TaSnS3Se (Pmc21)

This crystal was derived from TaMoS3Se (Pmc21; itself made from MoS2 by substitution) by replacing Mo by Sn.

The geometry is from r2SCAN+rVV10 (VASP, 450 eV cutoff) under symmetry constraints. Single-point runs followed with the hybrid HSE06 (VASP).

Computing times, on virtual CPUs of a shared Intel Xeon server
Method | k-points | One run
r2SCAN+rVV10 (VASP) | 10×6×3 | 3.4 min on 12 CPUs
HSE06 (VASP) | 10×6×4 | 88 min on 16 CPUs
One run is the wall time to compute the 12-atom cell from scratch, at fixed geometry with those k-points, plus any analysis of its bands, orbitals and charges, which differs between methods. HSE06 (VASP) takes its exact exchange from every second k-point along each axis.

An atom moved by 1.2 Å as the cell relaxed, so its bonds may not be those that it was built with. The cell's proportions changed by 78% as it relaxed. The formation energy's elemental references include the S8 molecule. HSE06 tends to make a metal's bands too wide and its moments too large, so a GGA is often nearer to measurement. The density of states is a broadened average over interpolated bands, and can be 20% or more from the value at the Fermi level itself.

The crystal is orthorhombic (Pmc21). Its primitive cell in fractional coordinates:
a, b, c = 3.389, 8.161, 9.964 Å; α, β, γ = 90°, 90°, 90°
S 0.5 0.1832 0.5929
S 0 0.4739 0.3898
S 0.5 0.1701 0.9102
S 0.5 0.8299 0.4102
S 0 0.5261 0.8898
S 0.5 0.8168 0.0929
Se 0 0.456 0.108
Se 0 0.544 0.608
Sn 0.5 0.0791 0.2448
Sn 0.5 0.9209 0.7448
Ta 0 0.2815 0.7543
Ta 0 0.7185 0.2543

Method | Formation energy (eV/atom) | Volume per atom (Å³) | Density of states within 0.4 eV of E_F (states/eV per atom)
r2SCAN+rVV10 | −0.645 | 22.97 | 0.31
HSE06 | n/a | n/a | 0.24

It has no band gap in r2SCAN+rVV10, and the states at the Fermi level are mainly Ta d and S p. It has none in HSE06 either.